Relaxed structures: Ba2BiTaO6

In Ba2BiTaO6, one Bi atom in 4 was replaced by Na or Ir. All runs used one cell of 40 atoms, in which the atoms and the lattice relaxed.

Na substituting for Bi in Ba2BiTaO6 (R-3), 1 in 4, relaxed in PBEsol:
40
Lattice="-5.98 3.4592 -4.8499 -5.9684 -3.453 4.84 0.0005 6.9195 4.8501" pbc="T T T"
Ba -5.961 3.459 -1.371
O -7.435 1.165 -1.266
O -3.216 3.263 -1.158
O -7.176 5.883 -1.199
Ba -9.136 1.648 1.122
Ba -5.965 7.116 1.148
Ba -2.827 1.637 1.151
O -11.837 1.911 1.242
O -5.604 1.893 1.226
O -4.823 4.613 1.243
O -1.722 -0.79 1.267
O -7.665 -0.63 1.334
O -7.578 3.937 1.318
O -8.714 6.988 1.319
O -4.457 9.34 1.35
O -1.608 4.109 1.414
Ta -5.971 3.461 2.413
O -10.334 2.813 3.413
O -7.486 -2.419 3.477
O -3.229 -0.067 3.508
O -4.364 2.984 3.509
O -4.277 7.551 3.493
O -7.119 2.308 3.584
O -6.338 5.029 3.601
O -0.106 5.01 3.585
O -10.22 7.711 3.56
Ba -5.977 -0.195 3.679
Ba -9.115 5.284 3.676
Ba -2.807 5.274 3.705
Bi -8.955 1.734 4.833
Bi -2.981 1.731 4.838
Bi -5.971 6.92 4.839
O -4.766 1.038 6.026
O -8.726 3.658 5.985
O -4.508 5.756 6.093
Ba -5.981 3.462 6.198
Ta -5.965 0.004 7.258
Ta -8.955 5.194 7.259
Ta -2.981 5.191 7.263
Na -5.965 3.464 9.683

Ir substituting for Bi in Ba2BiTaO6 (R-3), 1 in 4, relaxed in PBEsol:
{"group": "R-3", "cell": {"a": 11.928, "c": 14.471}, "sites": [["Ba", "6c", 0, 0, 0.2505], ["Ba", "18f", 0.014, 0.5062, 0.7484], ["Bi", "9e", 0, 0.5, 0], ["Ir", "3a", 0, 0, 0], ["O", "18f", 0.0007, 0.2757, 0.7705], ["O", "18f", 0.0277, 0.789, 0.7429], ["O", "18f", 0.0344, 0.8842, 0.4202], ["O", "18f", 0.081, 0.17, 0.9156], ["Ta", "3b", 0, 0, 0.5], ["Ta", "9d", 0, 0.5, 0.5]]}

Ir substituting for Bi in Ba2BiTaO6 (R-3), 1 in 4, relaxed in r2SCAN:
{"group": "R-3", "cell": {"a": 11.998, "c": 14.582}, "sites": [["Ba", "6c", 0, 0, 0.2491], ["Ba", "18f", 0.0123, 0.5058, 0.7485], ["Bi", "9e", 0, 0.5, 0], ["Ir", "3a", 0, 0, 0], ["O", "18f", 0.0031, 0.2733, 0.768], ["O", "18f", 0.0253, 0.7843, 0.7455], ["O", "18f", 0.0391, 0.8881, 0.4209], ["O", "18f", 0.0812, 0.1707, 0.9151], ["Ta", "3b", 0, 0, 0.5], ["Ta", "9d", 0, 0.5, 0.5]]}

Ir substituting for Bi in Ba2BiTaO6 (R-3), 1 in 4, relaxed in HISS:
{"group": "R-3", "cell": {"a": 11.93, "c": 14.511}, "sites": [["Ba", "6c", 0, 0, 0.2491], ["Ba", "18f", 0.0123, 0.5058, 0.7485], ["Bi", "9e", 0, 0.5, 0], ["Ir", "3a", 0, 0, 0], ["O", "18f", 0.0034, 0.2727, 0.7678], ["O", "18f", 0.025, 0.7835, 0.7459], ["O", "18f", 0.0397, 0.8886, 0.421], ["O", "18f", 0.0814, 0.1707, 0.9152], ["Ta", "3b", 0, 0, 0.5], ["Ta", "9d", 0, 0.5, 0.5]]}

Ir substituting for Bi in Ba2BiTaO6 (R-3), 1 in 4, relaxed in HSE06:
{"group": "R-3", "cell": {"a": 11.969, "c": 14.562}, "sites": [["Ba", "6c", 0, 0, 0.2493], ["Ba", "18f", 0.0127, 0.506, 0.7483], ["Bi", "9e", 0, 0.5, 0], ["Ir", "3a", 0, 0, 0], ["O", "18f", 0.0029, 0.2733, 0.7684], ["O", "18f", 0.0254, 0.7846, 0.7455], ["O", "18f", 0.0387, 0.8877, 0.4209], ["O", "18f", 0.0812, 0.1707, 0.9152], ["Ta", "3b", 0, 0, 0.5], ["Ta", "9d", 0, 0.5, 0.5]]}
